Relaxed structures: ZrSn2Se6

In ZrSn2Se6, every Se atom was replaced by S or Te. Each began in the structure of ZrSn2Se6, and the atoms and the lattice relaxed within its symmetry.

ZrSn2Se6 (R-3), relaxed in SCAN+rVV10 (VASP):
{"group": "R-3", "cell": {"a": 6.643, "c": 18.818}, "sites": [["Se", "18f", 0.0006, 0.332, 0.2496], ["Sn", "6c", 0, 0, 0.3338], ["Zr", "3a", 0, 0, 0]]}

ZrSn2S6 (R-3), relaxed in SCAN+rVV10 (VASP):
{"group": "R-3", "cell": {"a": 6.369, "c": 17.913}, "sites": [["S", "18f", 0.0011, 0.6634, 0.9186], ["Sn", "6c", 0, 0, 0.3336], ["Zr", "3a", 0, 0, 0]]}

ZrSn2S6 (R-3), relaxed in LDA (CP2K):
{"group": "R-3", "cell": {"a": 6.3, "c": 16.967}, "sites": [["S", "18f", 0.0006, 0.3316, 0.2474], ["Sn", "6c", 0, 0, 0.334], ["Zr", "3a", 0, 0, 0]]}

ZrSn2Te6 (R-3), relaxed in rVV10 (our DFT code) (doubtful: it relaxed to a cell whose proportions differ from the given one's by over 8%):
{"group": "R-3", "cell": {"a": 7.526, "c": 18.24}, "sites": [["Sn", "6c", 0, 0, 0.3352], ["Te", "18f", 0.0028, 0.6868, 0.9056], ["Zr", "3a", 0, 0, 0]]}

ZrSn2Te6 (R-3), relaxed in SCAN+rVV10 (VASP):
{"group": "R-3", "cell": {"a": 7.298, "c": 18.521}, "sites": [["Sn", "6c", 0, 0, 0.3346], ["Te", "18f", 0.0048, 0.3245, 0.9082], ["Zr", "3a", 0, 0, 0]]}

ZrSn2Te6 (R-3), relaxed in HSE06+D3(BJ) (our DFT code):
{"group": "R-3", "cell": {"a": 7.097, "c": 18.322}, "sites": [["Sn", "6c", 0, 0, 0.336], ["Te", "18f", 0.0039, 0.6613, 0.5735], ["Zr", "3a", 0, 0, 0]]}

ZrSn2Te6 (R-3), relaxed in LDA (CP2K):
{"group": "R-3", "cell": {"a": 7.253, "c": 17.967}, "sites": [["Sn", "6c", 0, 0, 0.3347], ["Te", "18f", 0.0022, 0.6824, 0.9063], ["Zr", "3a", 0, 0, 0]]}

ZrSn2S6 (R-3), held on the lattice of ZrSn2Se6, relaxed in r2SCAN+D3(BJ) (our DFT code):
{"group": "R-3", "cell": {"a": 6.633, "c": 18.779}, "sites": [["S", "18f", 0.0004, 0.6632, 0.9257], ["Sn", "6c", 0, 0, 0.3335], ["Zr", "3a", 0, 0, 0]]}

ZrSn2S6 (R-3), held on the lattice of ZrSn2Se6, relaxed in rVV10 (our DFT code):
{"group": "R-3", "cell": {"a": 6.815, "c": 18.116}, "sites": [["S", "18f", 0.0001, 0.334, 0.5892], ["Sn", "6c", 0, 0, 0.3335], ["Zr", "3a", 0, 0, 0]]}

ZrSn2S6 (R-3), held on the lattice of ZrSn2Se6, relaxed in SCAN+rVV10 (VASP):
{"group": "R-3", "cell": {"a": 6.643, "c": 18.821}, "sites": [["S", "18f", 0.0008, 0.3374, 0.9261], ["Sn", "6c", 0, 0, 0.3337], ["Zr", "3a", 0, 0, 0]]}

ZrSn2S6 (R-3), held on the lattice of ZrSn2Se6, relaxed in HSE06+D3(BJ) (our DFT code):
{"group": "R-3", "cell": {"a": 6.541, "c": 18.036}, "sites": [["S", "18f", 0.0004, 0.6629, 0.9224], ["Sn", "6c", 0, 0, 0.3336], ["Zr", "3a", 0, 0, 0]]}

ZrSn2S6 (R-3), held on the lattice of ZrSn2Se6, relaxed in LDA (CP2K):
{"group": "R-3", "cell": {"a": 6.607, "c": 17.576}, "sites": [["S", "18f", 0.0007, 0.3349, 0.9214], ["Sn", "6c", 0, 0, 0.3336], ["Zr", "3a", 0, 0, 0]]}
